Computed properties of PtCuCo2 (P4/mmm)

PtCuCo2 was built from PtCuAl2 (P4/mmm; itself made from AlCu by substitution) by replacing Al by Co.

How was it computed?
VASP relaxed the cell in PBE, with PBE PAW potentials (Co, Cu, Pt), a 500 eV cutoff, Gaussian smearing of 0.1 eV. A copy was also relaxed with the machine-learned potential PET-OMat-S.

Computing times, on virtual CPUs of a shared server
Method | k-points | One run
PBE (VASP) | 9×9×11 | 2.8 min on 1 CPU
TPSS (VASP) | 9×9×11 | 5.7 min on 2 CPUs
PET-OMat-S | n/a | under 1 s on 1 CPU
One run is the wall time to compute the 4-atom cell from scratch, at fixed geometry with those k-points, plus any analysis of its bands, orbitals and charges, which differs between methods.

The cell's proportions changed by 28% as it relaxed. The plasma energy is the unscreened one, from the bands' slopes on the Fermi surface, which was sampled on a fine grid of its own, and not on the k-mesh. It is not the plasmon's energy, which is shifted by transitions between bands. Among metals that have been measured, Drude fits to optical data mostly come within 10% of such values for simple and noble metals. They are up to about 40% lower for transition metals and their compounds, and lower still for strongly correlated ones. The mean over directions is a root mean square. Spin-orbit coupling can matter with Pt: in tests on metals with 5d elements, it lowered the plasma energy by 5% typically and 17% at most. Bulk PtCuCo2 was computed with parallel spins. At its relaxed geometry under PBE, the lower of two antiparallel starts ends about 40 meV per magnetic atom higher, and no other order was tried.

Where are the atoms?
The crystal is tetragonal (P4/mmm). Its primitive cell in fractional coordinates:
a, b, c = 3.644, 3.644, 3.793 Å; α, β, γ = 90°, 90°, 90°
Co 0 0.5 0
Co 0.5 0 0
Cu 0.5 0.5 0.5
Pt 0 0 0.5

What is known of its stability?
At 0 K, PET-OMat-S finds a vibration that is very soft or unstable. In PBE it is unstable against its elements.

What does the calculation predict?
Property | Method and value
Formation energy (eV/atom) | PBE gives 0.031, PET-OMat-S gives 0.026
Spin moment per atom (μB) | PBE gives 1.04
Volume per atom (Å³) | PBE gives 12.59, PET-OMat-S gives 12.51
Drude plasma energy (mean over directions), in eV | PBE gives 5.76

It has no band gap in PBE, and the states at the Fermi level are mainly Co d.